Monoclinic MoCrSiGe from first principles

The starting structure is that of CrSi (P2_13), with half of the Si replaced by Ge and half of the Cr replaced by Mo in one ordered arrangement.

The geometry is from PBE (VASP, 500 eV cutoff) under symmetry constraints. Values from the machine-learned potential MACE-MPA-0 follow a separate relaxation.

Computing times, on virtual CPUs of a shared server
Method | k-points | One run
PBE (VASP) | 7×7×7 | 4.5 min on 6 CPUs
MACE-MPA-0 | n/a | under 1 s on 1 CPU
One run is the wall time to compute the 8-atom cell from scratch, at fixed geometry with those k-points, plus any analysis of its bands, orbitals and charges, which differs between methods.

The density of states is a broadened average over interpolated bands, and can be 20% or more from the value at the Fermi level itself. Bulk MoCrSiGe was computed with parallel spins. At its relaxed geometry under PBE, one antiparallel start ends about 20 meV per magnetic atom higher, and no other order was tried.

data_MoCrSiGe
_symmetry_space_group_name_H-M 'P21'
_symmetry_Int_Tables_number 4
_cell_length_a 4.828
_cell_length_b 4.842
_cell_length_c 4.84
_cell_angle_alpha 90
_cell_angle_beta 91.25
_cell_angle_gamma 90
loop_
_atom_site_label
_atom_site_fract_x
_atom_site_fract_y
_atom_site_fract_z
Si1 0.357 0.8466 0.0981
Cr1 0.6399 0.138 0.3817
Ge1 0.1701 0.1492 0.5941
Mo1 0.138 0.3663 0.1099

Property | PBE | MACE-MPA-0
Formation energy (eV/atom) | −0.153 | −0.216
Spin moment per atom (μB) | 0.35 | n/a
Volume per atom (Å³) | 14.14 | 14.35
Bulk modulus (GPa) | n/a | 176
Density of states at E_F (states/eV per atom) | 0.73 | n/a

It has no band gap in PBE, and the states at the Fermi level are mainly Cr d and Mo d. In Quantum ESPRESSO, PBE gives a spin moment per atom of 0.40 μB and a density of states at E_F of 0.66 states/eV per atom.

At 0 K, MACE-MPA-0 finds no imaginary vibration in a supercell of 64 atoms.